Crystal record: BaMg2As2O8 (R-3)

The starting structure is a calculated one, made by putting other elements into a structure from the Materials Project or the Crystallography Open Database and relaxing it with the learned potential PET-OMat.

How was it computed?
The geometry is from r2SCAN (our DFT code, 500 eV cutoff) under symmetry constraints. Single-point runs followed with G0W0@HSE06 (VASP).

Computing times, on virtual CPUs of a shared AMD EPYC server
Method | k-points | One run
r2SCAN (our DFT code) | 7×7×7 | 1.9 min on 1 CPU
r2SCAN+D3(BJ)-ATM (our DFT code) | 7×7×7 | 52 s on 1 CPU
HSE06 (our DFT code) | 4×4×4 | 52 s on 2 CPUs
DD-RSH-CAM+SOC (our DFT code) | 4×4×4 | 5.4 min on 6 CPUs
G0W0@HSE06 (VASP) | 3×3×3 | not given
evGW@r2SCAN (VASP) | 2×2×2 | not given
G0W0+BSE (VASP) | 5×5×5 | not given
One run is the wall time to compute the 13-atom cell from scratch, at fixed geometry with those k-points, plus any analysis of its bands, orbitals and charges, which differs between methods. One run of DD-RSH-CAM+SOC (our DFT code) leaves out the run for its permittivity. The time of a method with +BSE in its name includes its semilocal bands and screening, but not the run whose gap it borrows.

The G0W0@HSE06 gap is rough, as its basis and k-mesh aren't fully converged. For the thermal conductivity, force constants were fitted to randomly displaced supercells, with k-meshes of their own, for the phonons' Boltzmann equation with three-phonon, four-phonon and isotope scattering. The crystal is perfect, ordered and at its 0 K volume, and conduction and scattering by electrons are left out. With r2SCAN or PBEsol, half of about 90 measured crystals came within a fifth and nine in ten within a factor of 2, not counting the softest and most anharmonic, for which no value is given. Heat that tunnels between modes is added, by Wigner's formula. Where vibrations are sensitive to thermal motion, as here, PBEsol has typically come out a sixth too low. A random alloy can conduct several times less than an ordered one, and tens of times less if its masses differ widely. A learned potential lacks long-range dipole forces, and is typically 10 to 25% from DFT.

Where are the atoms?
The crystal is trigonal (R-3). Its primitive cell in POSCAR format:
BaMg2As2O8
1.0
5.0043 0 0
-2.5021 -4.3338 0
0 2.8892 -7.8017
O Mg As Ba
8 2 2 1
Direct
0.3552 0.7105 0.0657
0.6448 0.2895 0.9343
0.5623 0.4295 0.6514
0.4377 0.5705 0.3486
0.2218 0.7841 0.6514
0.7782 0.2159 0.3486
0.8673 0.0891 0.6514
0.1327 0.9109 0.3486
0.1702 0.3404 0.5107
0.8298 0.6596 0.4893
0.4262 0.8523 0.2785
0.5738 0.1477 0.7215
0 0 0

What does the calculation predict?
Method | Band gap (eV) | Formation energy (eV/atom) | Volume per atom (Å³) | Mean lattice thermal conductivity at 300 K (W/(m K))
r2SCAN | 4.58 | −2.353 | 13.02 | 3.38
G0W0@HSE06 | 7.19 | n/a | n/a | n/a

In r2SCAN the gap is direct; the valence edge is mainly O p. evGW@r2SCAN tends to overestimate gaps. The self-consistent evGW@r2SCAN in the program VASP gives a band gap of 7.59 eV. PBEsol in our DFT code disagrees on the mean lattice thermal conductivity at 300 K, giving 2.47 W/(m K). Excitons were added by the Bethe-Salpeter equation (G0W0+BSE, in VASP), on r2SCAN bands moved rigidly to the gap of G0W0@HSE06. In tests, such excitons' binding energies lay 10 to 90% above those of published calculations. The ions are held still. In a polar crystal their screening weakens the real binding, at times severalfold if it is well under 1 eV. The equation's k-mesh and limited bands can put its refractive index 5% off, or 10% near the absorption edge. Too narrow a borrowed gap puts the excitons too low by as much, and an index too high. In G0W0+BSE, the lowest direct exciton's binding energy is 1.10 eV and the mean refractive index at 589 nm is 1.70. The binding energy counts from the smallest direct gap, and that exciton is dark or weak.

What is known of its stability?
At 0 K, r2SCAN finds no imaginary vibration at the zone centre.